Computed properties of Co2PdSe4 (C2/m)

Co2PdSe4 was derived from Pd3Se4 (C2/m) by replacing 66.7% of the Pd by Co in an ordered pattern.

We optimised the atoms and lattice with plane-wave r2SCAN in our DFT code, keeping the symmetry. For comparison we relaxed it with the hybrid HSE06 (our DFT code), PBEsol (our DFT code) and the machine-learned potential PET-OMat-S.

Computing times, on virtual CPUs of a shared AMD EPYC server
Method | k-points | One run
r2SCAN (our DFT code) | 9×6×9 | 2.3 min on 1 CPU
PBEsol (our DFT code) | 9×6×9 | 69 s on 1 CPU
r2SCAN+SOC (VASP) | 9×6×9 | not given
SCAN (VASP) | 9×6×9 | not given
HSE06 (our DFT code) | 7×5×7 | 59 s on 6 CPUs
HISS (our DFT code) | 7×5×7 | 59 s on 6 CPUs
PET-OMat-S | n/a | under 1 s on 1 CPU
PBEsol+DMFT (w2dynamics) | 10×6×10 | not given
One run is the wall time to compute the 7-atom cell from scratch, at fixed geometry with those k-points, plus any analysis of its bands, orbitals and charges, which differs between methods. DMFT's k-points and times are for primitive cells, which can have fewer atoms, and one run covers its bands and all the iterations of its loop.

The properties listed below are for a state with no moment on Co. HSE06 tends to make a metal's bands too wide and its moments too large, so a GGA is often nearer to measurement. The density of states is a broadened average over interpolated bands, and can be 20% or more from the value at the Fermi level itself.

The crystal is monoclinic, C2/m (No. 12), with a = 12.767 Å, b = 3.562 Å, c = 6.135 Å, β = 117.2°. Its sites are Se 4i (0.1346, 0, 0.469), 4i (0.3527, 0, 0.012); Pd 2a (0, 0, 0); Co 4i (0.2594, 0, 0.277).

Formation energy (eV/atom): r2SCAN gives −0.311, HSE06 gives −0.346, PBEsol gives −0.330, PET-OMat-S gives −0.294
Volume per atom (Å³): r2SCAN gives 17.72, HSE06 gives 17.68, PBEsol gives 16.96, PET-OMat-S gives 18.02
Bulk modulus (GPa): r2SCAN gives 91, PBEsol gives 99, PET-OMat-S gives 77
Density of states within 0.4 eV of E_F (states/eV per atom): r2SCAN gives 0.49, HSE06 gives 0.28, PBEsol gives 0.67
Shear modulus (GPa): r2SCAN gives 36, PBEsol gives 35, PET-OMat-S gives 29
Debye temperature from elasticity (K): r2SCAN gives 285, PBEsol gives 278, PET-OMat-S gives 257

It has no band gap in r2SCAN, and the states at the Fermi level are mainly Se p and Co d. It has none in HSE06 or HISS either. Dynamical mean-field theory (PBEsol+DMFT in w2dynamics; U = 7.3 eV and J = 0.88 eV on Co d; U = 5.1 eV and J = 0.7 eV on Pd d; a static U of 3 eV on Se p) describes the paramagnet at 600 K. Such results depend on U and J, and some true Mott insulators stay metals. The paramagnet is a Fermi liquid. It has a mass enhancement of 1.2 and no large unscreened d moment.

At 0 K, PBEsol finds no imaginary vibration at the zone centre, though HSE06 finds almost no stiffness against one strain.